Computed properties of KBiZr2O6 (Amm2)

KBiZr2O6 was modelled from KLaHf2O6 (Amm2; itself made from BaTiO3 by substitution) by replacing La by Bi, then replacing Hf by Zr.

VASP relaxed the cell in PBEsol, with PBE PAW potentials (O, K_sv, Zr_sv, Bi_d), a 520 eV cutoff, Gaussian smearing of 0.1 eV. A copy was also relaxed with the machine-learned potential SevenNet-l3i5.

Computing times, on virtual CPUs of a shared server
Method | k-points | One run
PBEsol (VASP) | 4×7×7 | 3.1 min on 2 CPUs
SevenNet-l3i5 | n/a | under 1 s on 1 CPU
One run is the wall time to compute the 10-atom cell from scratch, at fixed geometry with those k-points, plus any analysis of its bands, orbitals and charges, which differs between methods.

A machine-learned potential finds that this structure, once disturbed, distorts and gains at least 7 meV per atom. Spin-orbit coupling is left out of the properties listed below, though the crystal holds Bi. In PBEsol, the conduction edge lies off the points of symmetry and was only roughly located, which at times puts the electron mass 10% or more off.

data_KBiZr2O6
_symmetry_space_group_name_H-M 'Amm2'
_symmetry_Int_Tables_number 38
_cell_length_a 8.298
_cell_length_b 5.8
_cell_length_c 5.957
_cell_angle_alpha 90
_cell_angle_beta 90
_cell_angle_gamma 90
loop_
_atom_site_label
_atom_site_fract_x
_atom_site_fract_y
_atom_site_fract_z
O1 0.2755 0.2335 0.2219
O2 0 0 0.4936
O3 0.5 0 0.4591
K1 0 0 0.0118
Bi1 0.5 0 0.0966
Zr1 0.245 0 0.5056

Bi has 5 O at 2.16 to 2.42 Å.

At 0 K, SevenNet-l3i5 finds it unstable, with imaginary vibration at the zone centre (down to 28i cm⁻¹).

Property | PBEsol | SevenNet-l3i5
Band gap (eV) | 3.41 | n/a
Formation energy (eV/atom) | −2.706 | −2.559
Volume per atom (Å³) | 14.34 | 15.04
Harmonic-mean electron mass (m_e) | 1.001 | n/a
Harmonic-mean hole mass (m_e) | 1.76 | n/a

In PBEsol the gap is indirect; the valence edge is mainly O p; the conduction edge is mainly Bi p and Zr d.

A sample of this composition has been made, with a cell that fits Pm-3m (Lelievre et al., 2023).